Relaxed structures: HfZrAsP

Films of HfZrAsP with (11-20) faces were cut to different thicknesses. Each has the bulk's composition, and bare surfaces. Indices refer to the conventional cell of the ordered crystal (R3m). The in-plane lattice was held at the bulk's, and all atoms relaxed.

HfZrAsP (R3m), relaxed in N12 (VASP):
{"group": "R3m", "cell": {"a": 3.619, "c": 19.041}, "sites": [["As", "3a", 0, 0, 0.5766], ["Hf", "3a", 0, 0, 0.0002], ["P", "3a", 0, 0, 0.4065], ["Zr", "3a", 0, 0, 0.816]]}

The (11-20) surface of HfZrAsP (R3m), 3.7 Å film, relaxed in r2SCAN (VASP):
8
Lattice="6.7778 -0.0068 0 -2.0148 6.0853 0 0 0 14.8329" pbc="T T F"
As -0.077 5.357 6.106
P 5.216 0.581 6.35
Hf -0.791 2.928 6.947
Zr 3.085 1.474 7.413
Zr 2.078 4.516 7.42
Hf -1.799 5.97 7.886
P 4.208 3.623 8.483
As 0.93 2.314 8.726

The (11-20) surface of HfZrAsP (R3m), 3.7 Å film, relaxed in PBEsol (VASP):
8
Lattice="6.733 -0.0004 0 -1.9958 6.028 0 0 0 14.8329" pbc="T T F"
As -0.072 5.328 6.101
P 5.181 0.558 6.356
Hf -0.776 2.897 6.926
Zr 3.06 1.468 7.402
Zr 2.062 4.482 7.431
Hf -1.774 5.911 7.907
P 4.183 3.572 8.477
As 0.926 2.314 8.732

The (11-20) surface of HfZrAsP (R3m), 3.7 Å film, relaxed in N12 (VASP):
8
Lattice="6.6829 0.0117 0 -1.9701 5.9504 0 0 0 14.8329" pbc="T T F"
As -0.05 5.232 6.035
P 5.133 0.557 6.378
Hf -0.721 2.834 6.964
Zr 2.994 1.516 7.322
Zr 2.009 4.491 7.511
Hf -1.706 5.809 7.869
P 4.148 3.532 8.455
As 0.935 2.257 8.798

The (11-20) surface of HfZrAsP (R3m), 5.5 Å film, relaxed in r2SCAN (VASP):
12
Lattice="6.7778 -0.0068 0 -2.0148 6.0853 0 0 0 16.6658" pbc="T T F"
P 5.216 0.647 6.328
As -0.137 5.493 6.336
Hf -0.94 3.017 6.779
Zr 2.266 4.447 6.776
Zr 3.351 0.9 8.333
As 1.052 2.467 8.333
P 4.037 3.546 8.333
Hf -1.975 6.022 8.333
Hf -0.94 3.017 9.887
Zr 2.266 4.447 9.89
P 5.216 0.647 10.337
As -0.137 5.493 10.33

The (11-20) surface of HfZrAsP (R3m), 5.5 Å film, relaxed in PBEsol (VASP):
12
Lattice="6.733 -0.0004 0 -1.9958 6.028 0 0 0 16.6658" pbc="T T F"
P 5.182 0.637 6.322
As -0.118 5.474 6.378
Hf -0.934 2.996 6.779
Zr 2.259 4.384 6.761
Zr 3.342 0.902 8.333
As 1.053 2.452 8.333
P 3.997 3.5 8.333
Hf 4.747 5.959 8.333
Hf -0.934 2.996 9.886
Zr 2.259 4.384 9.904
P 5.182 0.637 10.344
As -0.118 5.474 10.288

The (11-20) surface of HfZrAsP (R3m), 5.5 Å film, relaxed in N12 (VASP):
12
Lattice="6.6829 0.0117 0 -1.9701 5.9504 0 0 0 16.6658" pbc="T T F"
P 5.14 0.637 6.325
As -0.105 5.421 6.382
Zr 2.249 4.317 6.746
Hf -0.92 2.962 6.808
Zr 3.346 0.911 8.333
As 1.061 2.423 8.333
P 3.949 3.461 8.333
Hf 4.714 5.884 8.333
Hf -0.92 2.962 9.858
Zr 2.249 4.317 9.92
P 5.14 0.637 10.34
As -0.105 5.421 10.284

The (11-20) surface of HfZrAsP (R3m), 7.3 Å film, relaxed in r2SCAN (VASP):
16
Lattice="6.7778 -0.0068 0 -2.0148 6.0853 0 0 0 18.4987" pbc="T T F"
P 5.179 0.666 6.284
As -0.097 5.481 6.356
Hf -0.944 3.032 6.834
Zr 2.291 4.402 6.757
Zr 3.336 1.031 8.237
Hf -2.002 6.049 8.19
As 1.006 2.528 8.376
P 4.081 3.574 8.41
P 5.089 0.532 10.088
As -0.002 5.571 10.123
Hf -0.995 3.006 10.308
Zr 2.328 4.073 10.261
Zr 3.298 1.359 11.742
Hf -1.951 6.075 11.664
As 0.91 2.438 12.142
P 4.171 3.708 12.214

The (11-20) surface of HfZrAsP (R3m), 7.3 Å film, relaxed in PBEsol (VASP):
16
Lattice="6.733 -0.0004 0 -1.9958 6.028 0 0 0 18.4987" pbc="T T F"
P 5.134 0.653 6.291
As -0.065 5.452 6.41
Zr 2.295 4.326 6.749
Hf -0.942 3.011 6.855
Zr 3.321 1.038 8.239
Hf 4.734 5.993 8.209
As 1.007 2.512 8.402
P 4.038 3.545 8.428
P 5.036 0.531 10.071
As 0.009 5.526 10.097
Hf 5.732 2.979 10.29
Zr 2.323 4.052 10.26
Hf -1.939 6.025 11.644
Zr 3.293 1.312 11.75
As 0.933 2.438 12.089
P 4.136 3.667 12.208

The (11-20) surface of HfZrAsP (R3m), 7.3 Å film, relaxed in N12 (VASP):
16
Lattice="6.6829 0.0117 0 -1.9701 5.9504 0 0 0 18.4987" pbc="T T F"
P 5.103 0.65 6.3
As -0.061 5.391 6.42
Zr 2.288 4.263 6.76
Hf -0.926 2.972 6.904
Zr 3.312 1.037 8.231
Hf 4.698 5.928 8.238
As 1.015 2.486 8.431
P 3.995 3.513 8.445
P 4.98 0.538 10.054
As 0.03 5.461 10.067
Hf 5.684 2.953 10.261
Zr 2.327 4.013 10.268
Hf -1.911 5.947 11.595
Zr 3.273 1.288 11.738
As 0.924 2.416 12.079
P 4.118 3.625 12.199
